Crystal record: Cs3CrO3 (P213)

The starting structure is that of Cs3SbO3 (P213), with Sb replaced by Cr.

VASP relaxed the atoms and the lattice in PBE+U, with PBE PAW potentials (O, Cr_pv, Cs_sv), a 520 eV cutoff, Gaussian smearing of 0.05 eV, U = 3.7 eV on Cr d and 3×3×3 k-points along the computed cell's own vectors. r2SCAN was run once at that geometry, with no U, from the same starting spins. Its potential for Cr has the 3p shell in the core. The spins are collinear and spin–orbit coupling is left out, so no moment has an orbital part. An atom's moment is the part within a sphere round it, so the atoms' moments needn't add up to the cell's. In a test, such moments on V to Ni lay typically 0.2 to 0.4 μB from measured ordered moments. In a test, a search of spin orders like the one below ended with antiparallel spins for three in four known antiferromagnets, and with parallel ones for seven in eight ferromagnets.

Computing times, on virtual CPUs of a shared Intel Xeon server
Method | k-points | Work | Runs | Total CPU time
PBE+U (VASP) | 3×3×3 | 1 cell of 28 atoms, relaxed | 4 | 2.1 h
r2SCAN (VASP) | 3×3×3 | 1 cell of 28 atoms, fixed geometry | 1 | 55 min
A total includes any relaxation, mostly from another method's geometry, and further runs for band edges, spin states, other properties or references, whose cells and meshes can differ.

The PBE+U formation energy is against the pure elements, each relaxed by the same method but with no U on Cr. It includes the fitted corrections of Wang et al. (2021) that the Materials Project uses: −0.687 eV for each O and −1.999 eV for each Cr. In a test on known compounds, such values lay typically 0.05 eV per atom from measured enthalpies, and over 0.18 in one case of ten. It doesn't show whether the crystal is stable against other compounds.

The crystal is cubic, P213 (No. 198), with a = 9.339 Å. These and the sites are of the conventional cell, and the computed one has 28 atoms.

Element | Site | Position | Spin moment in PBE+U (μB) | Spin moment in r2SCAN (μB)
O | 12b | 0.0078, 0.2030, 0.4474 | −0.06 | −0.03
Cr | 4a | 0.4656, 0.4656, 0.4656 | 2.85 | 2.68
Cs | 4a | 0.2231, 0.2769, 0.7231 | 0.00 | 0.00
Cs | 4a | 0.0106, 0.0106, 0.0106 | 0.00 | 0.00
Cs | 4a | 0.2544, 0.2544, 0.2544 | 0.01 | 0.01

Property | Method and value
Net spin moment of the 28-atom cell | PBE+U gives 12.00 μB, r2SCAN gives 12.00 μB
Formation energy | PBE+U gives −1.700 eV/atom
Volume | PBE+U gives 29.09 Å³ per atom

In PBE+U the state given has parallel spins, and a gap at the computed k-points. Its spins started with sizes of 4 μB on Cr. The crystal was first relaxed from a start with parallel spins, and two other patterns of signs were then tried at that geometry. The first state is the one given. The nearest other had antiparallel spins that cancel, and lay within 1 meV per atom of Cr of it, above or below. So small a difference leaves the true order open. The relaxation kept the symmetry of the atoms and their starting spins. Any distortions of under 0.02 Å were then averaged out.